Relaxed structures: Al2NP

A uniaxial stress strained Al2NP along [0001]. Positive strain is tensile. Indices refer to the conventional cell of the ordered crystal (R3m). The atoms and the rest of the lattice relaxed, so that the only stress is the imposed one.

Al2NP (R3m), -0.75% uniaxial strain along [0001], relaxed in PBE (VASP):
{"group": "R3m", "cell": {"a": 3.487, "c": 17.346}, "sites": [["Al", "3a", 0, 0, 0.0124], ["Al", "3a", 0, 0, 0.485], ["N", "3a", 0, 0, 0.3753], ["P", "3a", 0, 0, 0.8773]]}

Al2NP (R3m), -1.5% uniaxial strain along [0001], relaxed in PBE (VASP):
{"group": "R3m", "cell": {"a": 3.493, "c": 17.215}, "sites": [["Al", "3a", 0, 0, 0.0126], ["Al", "3a", 0, 0, 0.4852], ["N", "3a", 0, 0, 0.375], ["P", "3a", 0, 0, 0.8772]]}

Al2NP (R3m), -2.25% uniaxial strain along [0001], relaxed in PBE (VASP):
{"group": "R3m", "cell": {"a": 3.5, "c": 17.084}, "sites": [["Al", "3a", 0, 0, 0.0128], ["Al", "3a", 0, 0, 0.4854], ["N", "3a", 0, 0, 0.3747], ["P", "3a", 0, 0, 0.877]]}

Al2NP (R3m), -2.25% uniaxial strain along [0001], other dimensions held, relaxed in PBE (VASP):
{"group": "R3m", "cell": {"a": 3.481, "c": 17.084}, "sites": [["Al", "3a", 0, 0, 0.0128], ["Al", "3a", 0, 0, 0.4852], ["N", "3a", 0, 0, 0.3747], ["P", "3a", 0, 0, 0.8773]]}
